Relaxed structures: InCu3O2

In InCu3O2, one Cu atom in 12 was replaced by Ni or Zn. All runs used one cell of 24 atoms, in which the atoms and the lattice relaxed.

Ni substituting for Cu in InCu3O2 (R-3m), 1 in 12, relaxed in PBEsol:
{"group": "C2/m", "cell": {"a": 9.224, "b": 11.298, "c": 7.315, "beta": 108.81}, "sites": [["Cu", "2a", 0, 0, 0], ["Cu", "4f", 0.25, 0.25, 0.5], ["Cu", "8j", 0.1271, 0.3778, 0.7532], ["Cu", "8j", 0.1284, 0.1258, 0.7557], ["In", "4g", 0, 0.2583, 0], ["In", "4i", 0.2499, 0, 0.5024], ["Ni", "2b", 0, 0.5, 0], ["O", "4i", 0.001, 0, 0.75], ["O", "4i", 0.0045, 0.5, 0.2509], ["O", "8j", 0.2468, 0.2481, 0.2476]]}

Zn substituting for Cu in InCu3O2 (R-3m), 1 in 12, relaxed in PBEsol:
24
Lattice="-0.0585 -6.6248 -3.128 5.8366 -3.3572 3.3358 -5.7163 -3.3536 3.1109" pbc="T T T"
Cu -1.47 -5.844 -1.53
In 2.902 -8.336 -1.41
In -0.036 -3.405 -1.439
O 0 -6.723 -0.809
Zn -0.095 -1.337 0.77
O -2.81 -8.359 0.855
O 2.896 -8.401 1.04
O 0.022 -3.265 1.096
Cu -4.266 -9.198 1.59
Cu -2.869 -6.677 1.575
In 0.015 -6.656 1.598
Cu -1.416 -9.147 1.743
Cu 2.9 -6.704 1.71
Cu -1.446 -4.162 1.696
Cu 1.465 -4.154 1.739
Cu -4.394 -4.144 1.693
Cu 0.03 -11.623 1.768
Cu 1.442 -9.171 1.832
Cu 4.449 -4.169 1.878
O -2.917 -5.028 2.357
O 2.903 -5.033 2.432
O -0.018 -9.979 2.582
O 0.099 -6.638 4.086
In 2.913 -5.056 4.878
